Crystal record: YMn4Al8 (I4/mmm)

The starting structure is Materials Project mp-10896.

Method
VASP relaxed the atoms and the lattice in PBE, with PBE PAW potentials (Al, Mn_pv, Y_sv), a 520 eV cutoff, Gaussian smearing of 0.1 eV and 5×3×3 k-points along the computed cell's own vectors. The spins are collinear and spin–orbit coupling is left out, so no moment has an orbital part. An atom's moment is the part within a sphere round it, so the atoms' moments needn't add up to the cell's. In a test, such moments on V to Ni lay typically 0.2 to 0.4 μB from measured ordered moments. In a test, a search of spin orders like the one below ended with antiparallel spins for three in four known antiferromagnets, and with parallel ones for seven in eight ferromagnets.

Computing times, on virtual CPUs of a shared Intel Xeon server
Method | k-points | Work | Runs | Total CPU time
PBE (VASP) | 5×3×3 | 1 cell of 26 atoms, relaxed | 11 | 3.8 h
A total includes any relaxation, mostly from another method's geometry, and further runs for band edges, spin states, other properties or references, whose cells and meshes can differ.

The PBE formation energy is against the pure elements, each relaxed by the same method, and has no fitted corrections. In a test on known compounds, such values lay typically 0.05 eV per atom from measured enthalpies, and over 0.18 in one case of ten. It doesn't show whether the crystal is stable against other compounds.

Structure
The crystal is tetragonal (I4/mmm). Its 26-atom cell in extended XYZ format, in Å:
26
Lattice="0 0 5.0307 0 8.8334 0 -8.8334 0 0" pbc="T T T"
Al -5.831 0 0
Al 0 3.002 0
Al 0 5.831 0
Al -3.002 0 0
Al -6.362 4.417 0
Al -4.417 2.471 0
Al 0 1.945 2.515
Al -6.888 0 2.515
Al -1.415 4.417 2.515
Al -4.417 7.419 2.515
Al -4.417 1.415 2.515
Al -7.419 4.417 2.515
Al -1.945 0 2.515
Al 0 6.888 2.515
Al -4.417 6.362 0
Al -2.471 4.417 0
Mn -6.625 2.208 1.258
Mn -2.208 2.208 1.258
Mn -6.625 6.625 1.258
Mn -6.625 2.208 3.773
Mn -2.208 6.625 3.773
Mn -6.625 6.625 3.773
Mn -2.208 2.208 3.773
Mn -2.208 6.625 1.258
Y 0 0 0
Y -4.417 4.417 2.515

Spin moments in μB, in the same order of atoms:
PBE: 0.00 0.00 0.00 0.00 0.00 0.00 0.00 0.00 0.00 0.00 0.00 0.00 0.00 0.00 0.00 0.00 1.81 −1.81 −1.81 −1.81 −1.81 1.81 1.81 1.81 0.00 0.00

Results
Property | Method and value
Net spin moment of the 26-atom cell | PBE gives 0.00 μB
Formation energy | PBE gives −0.351 eV/atom
Volume | PBE gives 15.10 Å³ per atom

In PBE the state given has antiparallel spins that cancel, and no gap or one of under 0.1 eV. Its spins started with sizes of 4 μB on Mn. The cell was doubled to hold this order. The crystal was first relaxed from a start with parallel spins, and two other patterns of signs were then tried at that geometry. The lower lay 21 meV per atom of Mn below the first state, so it was relaxed in its turn and is the one given. The first had parallel spins, with a net moment of 16.07 μB for this cell. An order that wasn't tried may lie lower. The relaxation kept the symmetry of the atoms and their starting spins. Any distortions of under 0.02 Å were then averaged out.

Experiment
The measured lattice constant a is 8.86 Å (Janssen et al., 2005), while PBE gives 8.833 Å. The measured lattice constant c is 5.12 Å (Janssen et al., 2005), while PBE gives 5.031 Å.